Relaxed structures: MnPd6Al

One point defect at a time was put into MnPd6Al: Pd vacancy (next to 4 Mn and 8 Pd); Mn-on-Pd antisite (next to 4 Mn and 8 Pd). The perfect cell has 32 atoms. Its lattice was held, and the atoms relaxed.

A neutral Pd vacancy (next to 4 Mn and 8 Pd) in MnPd6Al (P4/mmm), 32-atom cell, spin-polarized, relaxed in r2SCAN:
{"group": "I4/mmm", "cell": {"a": 7.793, "c": 15.443}, "sites": [["Al", "8f", 0.25, 0.25, 0.25], ["Mn", "8h", 0.2486, 0.2486, 0], ["Pd", "2b", 0, 0, 0.5], ["Pd", "4c", 0, 0.5, 0], ["Pd", "4d", 0, 0.5, 0.25], ["Pd", "4e", 0, 0, 0.2496], ["Pd", "16n", 0, 0.247, 0.1249], ["Pd", "16n", 0, 0.2509, 0.3729]]}

A neutral Pd vacancy (next to 4 Mn and 8 Pd) in MnPd6Al (P4/mmm), 32-atom cell, spin-polarized, relaxed in PBEsol:
{"group": "I4/mmm", "cell": {"a": 7.72, "c": 15.295}, "sites": [["Al", "8f", 0.25, 0.25, 0.25], ["Mn", "8h", 0.2485, 0.2485, 0], ["Pd", "2b", 0, 0, 0.5], ["Pd", "4c", 0, 0.5, 0], ["Pd", "4d", 0, 0.5, 0.25], ["Pd", "4e", 0, 0, 0.2492], ["Pd", "16n", 0, 0.2465, 0.123], ["Pd", "16n", 0, 0.2508, 0.3743]]}

A neutral Mn-on-Pd antisite (next to 4 Mn and 8 Pd) in MnPd6Al (P4/mmm), 32-atom cell, spin-polarized, relaxed in r2SCAN:
{"group": "I4/mmm", "cell": {"a": 7.793, "c": 15.443}, "sites": [["Al", "8f", 0.25, 0.25, 0.25], ["Mn", "2a", 0, 0, 0], ["Mn", "8h", 0.2417, 0.2417, 0.5], ["Pd", "2b", 0, 0, 0.5], ["Pd", "4c", 0, 0.5, 0], ["Pd", "4d", 0, 0.5, 0.25], ["Pd", "4e", 0, 0, 0.247], ["Pd", "16n", 0, 0.2492, 0.1232], ["Pd", "16n", 0, 0.2496, 0.3715]]}

A neutral Mn-on-Pd antisite (next to 4 Mn and 8 Pd) in MnPd6Al (P4/mmm), 32-atom cell, spin-polarized, relaxed in PBEsol:
{"group": "I4/mmm", "cell": {"a": 7.72, "c": 15.295}, "sites": [["Al", "8f", 0.25, 0.25, 0.25], ["Mn", "2a", 0, 0, 0], ["Mn", "8h", 0.2427, 0.2427, 0.5], ["Pd", "2b", 0, 0, 0.5], ["Pd", "4c", 0, 0.5, 0], ["Pd", "4d", 0, 0.5, 0.25], ["Pd", "4e", 0, 0, 0.2474], ["Pd", "16n", 0, 0.2487, 0.1218], ["Pd", "16n", 0, 0.2499, 0.3731]]}
